Relaxed structures: K3F2Br

In K3F2Br, a fraction x of the Br atoms was replaced by Cl. Every composition used one cell of 12 atoms with 2 of these sites, and the atoms and the lattice relaxed.

K3F2Br (Immm), relaxed in r2SCAN+D3(BJ) (our DFT code):
{"group": "Immm", "cell": {"a": 4.263, "b": 5.206, "c": 13.322}, "sites": [["Br", "2c", 0, 0, 0.5], ["F", "4i", 0, 0, 0.1901], ["K", "2a", 0, 0, 0], ["K", "4j", 0, 0.5, 0.2022]]}

K3F2Br (Immm), relaxed in LDA (CP2K):
{"group": "Immm", "cell": {"a": 4.151, "b": 5.102, "c": 13.069}, "sites": [["Br", "2c", 0, 0, 0.5], ["F", "4i", 0, 0, 0.1901], ["K", "2a", 0, 0, 0], ["K", "4j", 0, 0.5, 0.2015]]}

K6F4BrCl (C2/m), relaxed in PBEsol (our DFT code):
{"group": "C2/m", "cell": {"a": 6.669, "b": 13.395, "c": 6.668, "beta": 102.69}, "sites": [["Br", "2b", 0, 0.5, 0], ["Cl", "2c", 0, 0, 0.5], ["F", "4g", 0, 0.1897, 0], ["F", "4h", 0, 0.3111, 0.5], ["K", "2a", 0, 0, 0], ["K", "2d", 0, 0.5, 0.5], ["K", "8j", 0.2468, 0.1979, 0.7482]]}

K6F4BrCl (C2/m), relaxed in r2SCAN+D3(BJ) (our DFT code):
{"group": "C2/m", "cell": {"a": 6.648, "b": 13.361, "c": 6.647, "beta": 102.78}, "sites": [["Br", "2b", 0, 0.5, 0], ["Cl", "2c", 0, 0, 0.5], ["F", "4g", 0, 0.1898, 0], ["F", "4h", 0, 0.3112, 0.5], ["K", "2a", 0, 0, 0], ["K", "2d", 0, 0.5, 0.5], ["K", "8j", 0.2467, 0.1972, 0.748]]}

K6F4BrCl (C2/m), relaxed in LDA (CP2K):
{"group": "C2/m", "cell": {"a": 6.498, "b": 13.096, "c": 6.498, "beta": 103.05}, "sites": [["Br", "2b", 0, 0.5, 0], ["Cl", "2c", 0, 0, 0.5], ["F", "4g", 0, 0.19, 0], ["F", "4h", 0, 0.3112, 0.5], ["K", "2a", 0, 0, 0], ["K", "2d", 0, 0.5, 0.5], ["K", "8j", 0.2465, 0.1965, 0.7479]]}

K3F2Cl (Immm), relaxed in r2SCAN (our DFT code):
{"group": "Immm", "cell": {"a": 4.081, "b": 5.204, "c": 13.444}, "sites": [["Cl", "2c", 0, 0, 0.5], ["F", "4i", 0, 0, 0.1889], ["K", "2a", 0, 0, 0], ["K", "4j", 0, 0.5, 0.1934]]}

K3F2Cl (Immm), relaxed in PBEsol (our DFT code):
{"group": "Immm", "cell": {"a": 4.061, "b": 5.186, "c": 13.392}, "sites": [["Cl", "2c", 0, 0, 0.5], ["F", "4i", 0, 0, 0.1888], ["K", "2a", 0, 0, 0], ["K", "4j", 0, 0.5, 0.1934]]}

K3F2Cl (Immm), relaxed in LDA (CP2K):
{"group": "Immm", "cell": {"a": 3.929, "b": 5.064, "c": 13.111}, "sites": [["Cl", "2c", 0, 0, 0.5], ["F", "4i", 0, 0, 0.1888], ["K", "2a", 0, 0, 0], ["K", "4j", 0, 0.5, 0.1917]]}
